Ti2NbSn (P4/mmm)

Ti2NbSn was derived from Ti2NbIn (P4/mmm) by replacing In by Sn.

How was it computed?
We optimised the atoms and lattice with plane-wave r2SCAN in our DFT code, keeping the symmetry. For comparison we relaxed it with PBEsol (our DFT code).

Computing times, on virtual CPUs of a shared AMD EPYC server
Method | k-points | One run
r2SCAN (our DFT code) | 11×11×6 | 20 s on 1 CPU
PBEsol (our DFT code) | 11×11×6 | 16 s on 1 CPU
r2SCAN+D3(BJ)-ATM (our DFT code) | 11×11×6 | 29 s on 1 CPU
HSE06 (our DFT code) | 9×9×5 | 50 s on 2 CPUs
RPA@r2SCAN (VASP) | n/a | not given
One run is the wall time to compute the 4-atom cell from scratch, at fixed geometry with those k-points, plus any analysis of its bands, orbitals and charges, which differs between methods. The RPA's time for a cell covers about twenty starts of its program, on the primitive cell and several k-meshes, which count as one run.

The plasma energy is the unscreened one, from the bands' slopes on the Fermi surface, which was sampled on a fine grid of its own, and not on the k-mesh. It is not the plasmon's energy, which is shifted by transitions between bands. Among metals that have been measured, Drude fits to optical data mostly come within 10% of such values for simple and noble metals. They are up to about 40% lower for transition metals and their compounds, and lower still for strongly correlated ones. The mean over directions is a root mean square. The resistivity is only the part that phonons cause in a perfect, ordered crystal, by the Boltzmann equation with harmonic phonons and no thermal expansion. In tests, half of 74 compounds measured 1.1 to 2 times r2SCAN's value, or 1.2 to 2.1 times PBEsol's, in part from their defects. A quarter measured more, carbides often several times as much, and a few about a third less than was computed. The mean over directions is the inverse of the mean conductivity, and is near a polycrystal's value.

Where are the atoms?
data_Ti2NbSn
_symmetry_space_group_name_H-M 'P4/mmm'
_symmetry_Int_Tables_number 123
_cell_length_a 3.432
_cell_length_b 3.432
_cell_length_c 6.174
_cell_angle_alpha 90
_cell_angle_beta 90
_cell_angle_gamma 90
loop_
_atom_site_label
_atom_site_fract_x
_atom_site_fract_y
_atom_site_fract_z
Ti1 0 0 0.2338
Nb1 0.5 0.5 0
Sn1 0.5 0.5 0.5

What is known of its stability?
At 0 K, r2SCAN finds no imaginary vibration in a supercell of 128 atoms. The RPA's numerical error is about 5 meV per atom in a crystal with a clear gap and 15 in one without, or at times three times that, so it doesn't resolve smaller differences. In RPA@r2SCAN (VASP), at the r2SCAN geometry, this crystal's formation energy from the elements is −0.313 eV/atom.

What does the calculation predict?
Formation energy (eV/atom): r2SCAN gives −0.312, PBEsol gives −0.336
Volume per atom (Å³): r2SCAN gives 18.18, PBEsol gives 17.65
Resistivity from phonons at 300 K (mean over directions), in μΩ cm: r2SCAN gives 31.5, PBEsol gives 27.5
Drude plasma energy (mean over directions), in eV: r2SCAN gives 3.92, PBEsol gives 4.02

It has no band gap in r2SCAN, and the states at the Fermi level are mainly Ti d and Nb d. It has none in HSE06 either.